Computed properties of NaRb2TlF6 (R-3)

NaRb2TlF6 was modelled from CsRb2TlCl6 (R3) by replacing Cs by Na, then replacing Cl by F.

Method
r2SCAN: meta-GGA DFT (our DFT code), gave the structure
HSE06: hybrid DFT (our DFT code), at the r2SCAN geometry
PBEsol: plane-wave DFT (our DFT code), relaxed for itself
SevenNet-0: machine-learned potential, relaxed for itself

Computing times, on virtual CPUs of a shared AMD EPYC server
Method | k-points | One run
r2SCAN (our DFT code) | 5×5×5 | 31 s on 1 CPU
PBEsol (our DFT code) | 5×5×5 | 21 s on 1 CPU
r2SCAN+rVV10 (our DFT code) | 5×5×5 | 26 s on 1 CPU
HSE06 (our DFT code) | 3×3×3 | 43 s on 1 CPU
DD-PBE0 (our DFT code) | 3×3×3 | 49 s on 1 CPU
HSE06+BSE (VASP) | 4×4×4 | not given
SevenNet-0 | n/a | under 1 s on 1 CPU
One run is the wall time to compute the 10-atom cell from scratch, at fixed geometry with those k-points, plus any analysis of its bands, orbitals and charges, which differs between methods. One run of DD-PBE0 (our DFT code) leaves out the run for its permittivity. The time of a method with +BSE in its name includes its semilocal bands and screening, but not the run whose gap it borrows.

Spin-orbit coupling is left out of the properties listed below, though the crystal holds Tl.

Structure
Trigonal, R-3 (No. 148, hexagonal axes), with a = 6.230 Å, c = 15.176 Å
F 18f (0.1382, 0.3269, 0.0820)
Rb 6c (0, 0, 0.2501)
Na 3b (0, 0, 1/2)
Tl 3a (0, 0, 0)

Na has 6 F at 2.24 Å; Tl has 6 F at 2.16 Å.

Stability
At 0 K, r2SCAN finds a vibration that is very soft or unstable.

Properties
Band gap (eV): r2SCAN gives 4.40, HSE06 gives 5.68, PBEsol gives 3.73
Formation energy (eV/atom): r2SCAN gives −2.676, PBEsol gives −2.450, SevenNet-0 gives −2.452
Volume per atom (Å³): r2SCAN gives 17.00, PBEsol gives 17.16, SevenNet-0 gives 18.05
Mean static permittivity: r2SCAN gives 8.6, PBEsol gives 10.1
Harmonic-mean electron mass (m_e): r2SCAN gives 0.754, PBEsol gives 0.716
Mean electronic permittivity: r2SCAN gives 2.19, PBEsol gives 2.31
Highest TO phonon at Γ (cm⁻¹): r2SCAN gives 486, PBEsol gives 463, SevenNet-0 gives 438

In r2SCAN the gap is direct; the valence edge is mainly F p; the conduction edge is mainly Tl s, Rb s and F p. The hybrid DD-PBE0 in our DFT code disagrees on the band gap, giving 8.77 eV. Excitons were added by the Bethe-Salpeter equation (HSE06+BSE, in VASP), on r2SCAN bands moved rigidly to the gap of HSE06. In tests, such excitons' binding energies lay 10 to 90% above those of published calculations. The ions are held still. In a polar crystal their screening weakens the real binding, at times severalfold if it is well under 1 eV. The equation's k-mesh and limited bands can put its refractive index 5% off, or 10% near the absorption edge. HSE06's gap is often 1 to 3 eV too narrow in a wide-gap crystal, and about 1 eV in a thin film, which puts the excitons too low by as much, and an index up to 15% too high. In HSE06+BSE, the lowest direct exciton's binding energy is 2.27 eV, the lowest bright exciton's energy is 3.83 eV and the mean refractive index at 589 nm is 1.58. The binding energy counts from the smallest direct gap, and that exciton is dark or weak.